Relaxed structures: Sn2Pb2SSeTe2

In Sn2Pb2SSeTe2, every Pb atom was replaced by Zn, Ge, Cd or Hg. Each began in the structure of Sn2Pb2SSeTe2, and the atoms and the lattice relaxed within its symmetry.

Sn2Pb2SSeTe2 (R3m), relaxed in PBEsol (VASP):
{"group": "R3m", "cell": {"a": 4.346, "c": 42.486}, "sites": [["Pb", "3a", 0, 0, 0.628], ["Pb", "3a", 0, 0, 0.8686], ["S", "3a", 0, 0, 0.4975], ["Se", "3a", 0, 0, 0.0024], ["Sn", "3a", 0, 0, 0.1293], ["Sn", "3a", 0, 0, 0.3741], ["Te", "3a", 0, 0, 0.2483], ["Te", "3a", 0, 0, 0.7517]]}

Cd2Sn2SSeTe2 (R3m), held on the lattice of Sn2Pb2SSeTe2, relaxed in PBEsol (VASP):
{"group": "R3m", "cell": {"a": 4.345, "c": 42.479}, "sites": [["Cd", "3a", 0, 0, 0.624], ["Cd", "3a", 0, 0, 0.8727], ["S", "3a", 0, 0, 0.5043], ["Se", "3a", 0, 0, 0.9957], ["Sn", "3a", 0, 0, 0.1326], ["Sn", "3a", 0, 0, 0.3704], ["Te", "3a", 0, 0, 0.2487], ["Te", "3a", 0, 0, 0.7517]]}
